Tetragonal Zn4S2TeSe from first principles

This crystal was built from Cd2SSe (P-4m2; itself made from CdSe by substitution) by replacing 50% of the Se by Te in an ordered pattern, then replacing Cd by Zn.

We optimised the atoms and lattice with plane-wave PBEsol in VASP, keeping the symmetry. We then ran the hybrid HSE06@PBE (GPAW) and PBE (GPAW) on the result. For comparison we relaxed it with the machine-learned potential PET-OMAD-S.

Computing times, on virtual CPUs of a shared server
Method | k-points | One run
PBEsol (VASP) | 6×6×6 | not given
PBE (GPAW) | 6×6×6 | 6.5 min on 2 CPUs
HSE06@PBE (GPAW) | 4×4×4 | 4.8 min on 4 CPUs
PET-OMAD-S | n/a | under 1 s on 1 CPU
One run is the wall time to compute the 8-atom cell from scratch, at fixed geometry with those k-points, plus any analysis of its bands, orbitals and charges, which differs between methods.

Spin-orbit coupling is left out of the properties listed below, though the crystal holds Te. The formation energy's elemental references include the S8 molecule.

Tetragonal, I-42m (No. 121), with a = 5.612 Å, c = 11.196 Å
S 4d (0, 1/2, 1/4)
Te 2a (0, 0, 0)
Se 2b (0, 0, 1/2)
Zn 8i (0.239, 0.239, 0.3637)

Zn has 2 S at 2.36, 1 Se at 2.43 and 1 Te at 2.57 Å.

At 0 K, PET-OMAD-S finds no imaginary vibration in a supercell of 64 atoms.

Property | Method and value
Band gap (eV) | PBEsol gives 1.24, HSE06@PBE gives 2.30, PBE gives 1.36
Formation energy (eV/atom) | PBEsol gives −0.635, PET-OMAD-S gives −0.647
Volume per atom (Å³) | PBEsol gives 22.04, PET-OMAD-S gives 22.01
Bulk modulus (GPa) | PET-OMAD-S gives 64
Harmonic-mean electron mass (m_e) | PBEsol gives 0.127
Harmonic-mean hole mass (m_e) | PBEsol gives 0.26

In PBEsol the gap is direct in this ordered cell; the valence edge is mainly Te p, Se p and S p; the conduction edge is mainly Zn s and S s.